Relaxed structures: Ca3CoIn3Sn2

One point defect at a time was put into Ca3CoIn3Sn2: Ca vacancy; In-on-Ca antisite; Sn-on-Ca antisite. The perfect cell has 27 atoms. Its lattice was held, and the atoms relaxed.

Ca3CoIn3Sn2 (P-62m), relaxed in r2SCAN:
{"group": "P-62m", "cell": {"a": 8.077, "c": 3.923}, "sites": [["Ca", "3f", 0, 0.386, 0], ["Co", "1a", 0, 0, 0], ["In", "3g", 0, 0.77, 0.5], ["Sn", "2d", "1/3", "2/3", 0.5]]}

Ca3CoIn3Sn2 (P-62m), relaxed in PBEsol:
{"group": "P-62m", "cell": {"a": 8.039, "c": 3.828}, "sites": [["Ca", "3g", 0, 0.3853, 0.5], ["Co", "1b", 0, 0, 0.5], ["In", "3f", 0, 0.7674, 0], ["Sn", "2c", "1/3", "2/3", 0]]}

A neutral Ca vacancy in Ca3CoIn3Sn2 (P-62m), 27-atom cell, relaxed in r2SCAN:
26
Lattice="8.0765 0 3.9229 -4.0383 6.9945 3.9229 -4.0383 -6.9945 3.9229" pbc="T T T"
In 0.906 -1.598 1.845
In 0.906 1.598 1.845
Ca 3.223 0 3.711
Co 0.001 0 3.834
Co 7.829 0 3.913
Ca -1.701 -2.494 4.018
Ca -1.701 2.494 4.018
Sn -0.01 -4.78 5.398
Sn -0.01 4.78 5.398
In 1.011 -1.555 5.785
In 6.093 0 5.84
In 1.011 1.555 5.785
Sn 4.006 -2.253 5.914
Sn 4.006 2.253 5.914
In -1.799 0 6.124
Sn -4.081 -2.271 6.324
Sn -4.081 2.271 6.324
Ca 2.371 -4.187 7.837
Ca -1.299 -2.839 7.759
Ca -1.299 2.839 7.759
Ca 2.371 4.187 7.837
Co 0.134 0 7.94
Ca 3.158 0 8.04
In -1.884 0 9.655
In 0.982 -1.585 10.032
In 0.982 1.585 10.032

A neutral Ca vacancy in Ca3CoIn3Sn2 (P-62m), 27-atom cell, relaxed in PBEsol:
26
Lattice="8.0388 0 3.8285 -4.0194 6.9618 3.8285 -4.0194 -6.9618 3.8285" pbc="T T T"
In 0.92 -1.606 1.8
In 0.92 1.606 1.8
Ca 3.199 0 3.642
Co -0.008 0 3.747
Co 7.798 0 3.826
Ca -1.668 -2.506 3.909
Ca -1.668 2.506 3.909
Sn -0.009 -4.767 5.29
Sn -0.009 4.767 5.29
In 1.006 -1.57 5.653
In 6.05 0 5.719
In 1.006 1.57 5.653
Sn 3.986 -2.249 5.786
Sn 3.986 2.249 5.786
In -1.812 0 5.948
Sn -4.055 -2.259 6.13
Sn -4.055 2.259 6.13
Ca -1.31 -2.821 7.578
Ca -1.31 2.821 7.578
Ca 2.357 -4.183 7.651
Co 0.134 0 7.741
Ca 2.357 4.183 7.651
Ca 3.135 0 7.837
In -1.891 0 9.426
In 0.985 -1.59 9.786
In 0.985 1.59 9.786

A neutral In-on-Ca antisite in Ca3CoIn3Sn2 (P-62m), 27-atom cell, relaxed in r2SCAN:
27
Lattice="8.0765 0 3.9229 -4.0383 6.9945 3.9229 -4.0383 -6.9945 3.9229" pbc="T T T"
In -1.893 0 1.903
In 0.779 -1.645 2.081
In 0.779 1.645 2.081
Ca 3.264 0 3.687
Co 8.056 0 3.928
Co -0.06 0 3.963
Ca -1.753 -2.542 4.058
Ca -1.753 2.542 4.058
Sn 0.08 -4.752 5.453
Sn 0.08 4.752 5.453
In 1.065 -1.567 5.781
In 1.065 1.567 5.781
Sn 4.048 -2.248 5.874
Sn 4.048 2.248 5.874
In -1.788 0 6.082
Sn -4.084 -2.251 6.325
Sn -4.084 2.251 6.325
Ca -1.288 -2.855 7.713
Ca -1.288 2.855 7.713
Ca 2.446 -4.217 7.818
Co 0.154 0 7.809
Ca 2.446 4.217 7.818
In -5.515 0 7.953
Ca 3.205 0 8.01
In -1.742 0 9.676
In 0.905 -1.65 9.791
In 0.905 1.65 9.791

A neutral In-on-Ca antisite in Ca3CoIn3Sn2 (P-62m), 27-atom cell, relaxed in PBEsol:
27
Lattice="8.0388 0 3.8285 -4.0194 6.9618 3.8285 -4.0194 -6.9618 3.8285" pbc="T T T"
Co 0.002 0 0.011
In -1.889 0 1.855
In 0.808 -1.664 2.019
In 0.808 1.664 2.019
Ca 3.224 0 3.606
Ca -1.725 -2.544 3.945
Co -0.063 0 3.857
Ca -1.725 2.544 3.945
Sn 0.08 -4.722 5.362
Sn 0.08 4.722 5.362
In 1.051 -1.58 5.646
In 1.051 1.58 5.646
Sn 4.027 -2.231 5.733
Sn 4.027 2.231 5.733
In -1.815 0 5.921
Sn -4.062 -2.247 6.132
Sn -4.062 2.247 6.132
Ca -1.307 -2.828 7.54
Ca -1.307 2.828 7.54
Ca 2.433 -4.188 7.636
Co 0.142 0 7.623
Ca 2.433 4.188 7.636
In -5.444 0 7.749
Ca 3.175 0 7.819
In -1.756 0 9.466
In 0.906 -1.664 9.56
In 0.906 1.664 9.56

A neutral Sn-on-Ca antisite in Ca3CoIn3Sn2 (P-62m), 27-atom cell, relaxed in r2SCAN:
27
Lattice="8.0765 0 3.9229 -4.0383 6.9945 3.9229 -4.0383 -6.9945 3.9229" pbc="T T T"
Co 0.005 0 0.003
In -1.876 0 1.907
In 0.769 -1.656 2.116
In 0.769 1.656 2.116
Ca 3.273 0 3.677
Co -0.06 0 3.994
Ca -1.77 -2.549 4.068
Ca -1.77 2.549 4.068
Sn 0.09 -4.731 5.46
Sn 0.09 4.731 5.46
In 1.072 -1.585 5.779
In 1.072 1.585 5.779
Sn 4.055 -2.247 5.867
Sn 4.055 2.247 5.867
In -1.806 0 6.084
Sn -4.095 -2.266 6.327
Sn -4.095 2.266 6.327
Ca -1.293 -2.852 7.707
Ca -1.293 2.852 7.707
Ca 2.458 -4.221 7.817
Co 0.159 0 7.782
Ca 2.458 4.221 7.817
Sn -5.551 0 7.953
Ca 3.219 0 8.009
In -1.739 0 9.666
In 0.901 -1.657 9.758
In 0.901 1.657 9.758

A neutral Sn-on-Ca antisite in Ca3CoIn3Sn2 (P-62m), 27-atom cell, relaxed in PBEsol:
27
Lattice="8.0388 0 3.8285 -4.0194 6.9618 3.8285 -4.0194 -6.9618 3.8285" pbc="T T T"
In -1.871 0 1.861
In 0.796 -1.669 2.052
In 0.796 1.669 2.052
Ca 3.233 0 3.597
Co -0.067 0 3.892
Ca -1.739 -2.55 3.955
Ca -1.739 2.55 3.955
Sn 0.088 -4.705 5.368
Sn 0.088 4.705 5.368
In 1.06 -1.596 5.645
In 1.06 1.596 5.645
Sn 4.034 -2.23 5.727
Sn 4.034 2.23 5.727
In -1.834 0 5.926
Sn -4.071 -2.261 6.134
Sn -4.071 2.261 6.134
Ca -1.312 -2.826 7.534
Ca -1.312 2.826 7.534
Ca 2.446 -4.195 7.634
Co 0.147 0 7.595
Ca 2.446 4.195 7.634
Co -8.012 0 7.663
Sn -5.477 0 7.748
Ca 3.189 0 7.821
In 0.902 -1.671 9.526
In -1.751 0 9.455
In 0.902 1.671 9.526
